Relaxed structures: TiRhPtPd

In TiRhPtPd, a fraction x of the Pd atoms was replaced by Cu. Every composition used one cell of 12 atoms with 3 of these sites, and the atoms and the lattice relaxed.

TiRhPtPd (P-1), relaxed in r2SCAN:
{"group": "P-1", "cell": {"a": 3.822, "b": 3.868, "c": 3.933, "alpha": 89.97, "beta": 89.98, "gamma": 89.99}, "sites": [["Pd", "1g", 0, 0.5, 0.5], ["Pt", "1f", 0.5, 0, 0.5], ["Rh", "1e", 0.5, 0.5, 0], ["Ti", "1a", 0, 0, 0]]}

TiRhPtPd (P-1), relaxed in PBEsol:
{"group": "P-1", "cell": {"a": 3.804, "b": 3.842, "c": 3.909, "alpha": 89.98, "beta": 89.99, "gamma": 89.99}, "sites": [["Pd", "1g", 0, 0.5, 0.5], ["Pt", "1f", 0.5, 0, 0.5], ["Rh", "1e", 0.5, 0.5, 0], ["Ti", "1a", 0, 0, 0]]}

TiRhPtPd (P-1), relaxed in r2SCAN+SOC:
{"group": "P-1", "cell": {"a": 3.822, "b": 3.864, "c": 3.934, "alpha": 89.98, "beta": 89.99, "gamma": 89.99}, "sites": [["Pd", "1g", 0, 0.5, 0.5], ["Pt", "1f", 0.5, 0, 0.5], ["Rh", "1e", 0.5, 0.5, 0], ["Ti", "1a", 0, 0, 0]]}

TiRhPtPd (P-1), relaxed in HSE06:
{"group": "P-1", "cell": {"a": 3.812, "b": 3.854, "c": 3.917, "alpha": 89.97, "beta": 89.99, "gamma": 89.98}, "sites": [["Pd", "1g", 0, 0.5, 0.5], ["Pt", "1f", 0.5, 0, 0.5], ["Rh", "1e", 0.5, 0.5, 0], ["Ti", "1a", 0, 0, 0]]}

TiRhPtPd (P-1), relaxed in HISS+SOC:
{"group": "P-1", "cell": {"a": 3.797, "b": 3.838, "c": 3.912, "alpha": 90.03, "beta": 90.0, "gamma": 90.02}, "sites": [["Pd", "1g", 0, 0.5, 0.5], ["Pt", "1f", 0.5, 0, 0.5], ["Rh", "1e", 0.5, 0.5, 0], ["Ti", "1a", 0, 0, 0]]}

Ti3Rh3Pt3CuPd2 (P-1), relaxed in PBEsol:
{"group": "P-1", "cell": {"a": 5.357, "b": 5.424, "c": 6.636, "alpha": 87.68, "beta": 88.84, "gamma": 61.21}, "sites": [["Cu", "1e", 0.5, 0.5, 0], ["Pd", "2i", 0.1686, 0.1692, 0.3358], ["Pt", "1c", 0, 0.5, 0], ["Pt", "2i", 0.3322, 0.8267, 0.6723], ["Rh", "1d", 0.5, 0, 0], ["Rh", "2i", 0.1711, 0.6695, 0.3282], ["Ti", "1a", 0, 0, 0], ["Ti", "2i", 0.3336, 0.331, 0.6665]]}

Ti3Rh3Pt3CuPd2 (P-1), relaxed in r2SCAN+SOC:
{"group": "P-1", "cell": {"a": 5.383, "b": 5.453, "c": 6.672, "alpha": 87.55, "beta": 88.74, "gamma": 61.29}, "sites": [["Cu", "1e", 0.5, 0.5, 0], ["Pd", "2i", 0.1687, 0.17, 0.3364], ["Pt", "1c", 0, 0.5, 0], ["Pt", "2i", 0.3319, 0.8263, 0.6727], ["Rh", "1d", 0.5, 0, 0], ["Rh", "2i", 0.1719, 0.6702, 0.3274], ["Ti", "1a", 0, 0, 0], ["Ti", "2i", 0.3341, 0.3306, 0.6667]]}

Ti3Rh3Pt3CuPd2 (P-1), relaxed in HSE06:
{"group": "P-1", "cell": {"a": 5.367, "b": 5.439, "c": 6.658, "alpha": 87.48, "beta": 88.76, "gamma": 61.33}, "sites": [["Cu", "1e", 0.5, 0.5, 0], ["Pd", "2i", 0.1691, 0.171, 0.3365], ["Pt", "1c", 0, 0.5, 0], ["Pt", "2i", 0.3309, 0.8261, 0.6725], ["Rh", "1d", 0.5, 0, 0], ["Rh", "2i", 0.1718, 0.6715, 0.327], ["Ti", "1a", 0, 0, 0], ["Ti", "2i", 0.3342, 0.3292, 0.6661]]}

Ti3Rh3Pt3CuPd2 (P-1), relaxed in HISS+SOC:
{"group": "P-1", "cell": {"a": 5.345, "b": 5.422, "c": 6.637, "alpha": 87.34, "beta": 88.7, "gamma": 61.42}, "sites": [["Cu", "1e", 0.5, 0.5, 0], ["Pd", "2i", 0.169, 0.1715, 0.3365], ["Pt", "1c", 0, 0.5, 0], ["Pt", "2i", 0.3307, 0.8264, 0.6723], ["Rh", "1d", 0.5, 0, 0], ["Rh", "2i", 0.1722, 0.6719, 0.3265], ["Ti", "1a", 0, 0, 0], ["Ti", "2i", 0.3343, 0.329, 0.6664]]}

Ti3Rh3Pt3Cu2Pd (P-1), relaxed in PBEsol:
{"group": "P-1", "cell": {"a": 5.299, "b": 5.389, "c": 6.601, "alpha": 86.17, "beta": 87.75, "gamma": 61.98}, "sites": [["Cu", "2i", 0.1647, 0.1643, 0.8308], ["Pd", "1h", 0.5, 0.5, 0.5], ["Pt", "1g", 0, 0.5, 0.5], ["Pt", "2i", 0.3352, 0.8409, 0.1607], ["Rh", "1f", 0.5, 0, 0.5], ["Rh", "2i", 0.1613, 0.6618, 0.8393], ["Ti", "1b", 0, 0, 0.5], ["Ti", "2i", 0.3354, 0.3367, 0.1687]]}

Ti3Rh3Pt3Cu2Pd (P-1), relaxed in HSE06:
{"group": "P-1", "cell": {"a": 5.303, "b": 5.408, "c": 6.626, "alpha": 85.48, "beta": 87.28, "gamma": 62.35}, "sites": [["Cu", "2i", 0.1638, 0.1629, 0.8303], ["Pd", "1h", 0.5, 0.5, 0.5], ["Pt", "1g", 0, 0.5, 0.5], ["Pt", "2i", 0.3364, 0.8424, 0.1605], ["Rh", "1f", 0.5, 0, 0.5], ["Rh", "2i", 0.1607, 0.6591, 0.8406], ["Ti", "1b", 0, 0, 0.5], ["Ti", "2i", 0.3364, 0.3387, 0.1695]]}

TiRhPtCu (P-1), relaxed in r2SCAN:
{"group": "P-1", "cell": {"a": 3.526, "b": 3.871, "c": 4.043, "alpha": 89.99, "beta": 89.99, "gamma": 90.0}, "sites": [["Cu", "1g", 0, 0.5, 0.5], ["Pt", "1f", 0.5, 0, 0.5], ["Rh", "1e", 0.5, 0.5, 0], ["Ti", "1a", 0, 0, 0]]}

TiRhPtCu (started in P-1), relaxed in PBEsol:
{"group": "P2/m", "cell": {"a": 3.84, "b": 3.529, "c": 4.008, "beta": 90.01}, "sites": [["Cu", "1g", 0.5, 0, 0.5], ["Pt", "1f", 0, 0.5, 0.5], ["Rh", "1e", 0.5, 0.5, 0], ["Ti", "1a", 0, 0, 0]]}

TiRhPtCu (started in P-1), relaxed in r2SCAN+SOC:
{"group": "P2/m", "cell": {"a": 3.529, "b": 3.87, "c": 4.037, "beta": 90.01}, "sites": [["Cu", "1f", 0, 0.5, 0.5], ["Pt", "1g", 0.5, 0, 0.5], ["Rh", "1e", 0.5, 0.5, 0], ["Ti", "1a", 0, 0, 0]]}

TiRhPtCu (P-1), relaxed in HSE06:
{"group": "P-1", "cell": {"a": 3.485, "b": 3.886, "c": 4.059, "alpha": 90.0, "beta": 89.98, "gamma": 89.99}, "sites": [["Cu", "1g", 0, 0.5, 0.5], ["Pt", "1f", 0.5, 0, 0.5], ["Rh", "1e", 0.5, 0.5, 0], ["Ti", "1a", 0, 0, 0]]}

TiRhPtCu (P-1), relaxed in HISS+SOC:
{"group": "P-1", "cell": {"a": 3.457, "b": 3.889, "c": 4.049, "alpha": 90.01, "beta": 90.02, "gamma": 90.01}, "sites": [["Cu", "1g", 0, 0.5, 0.5], ["Pt", "1f", 0.5, 0, 0.5], ["Rh", "1e", 0.5, 0.5, 0], ["Ti", "1a", 0, 0, 0]]}
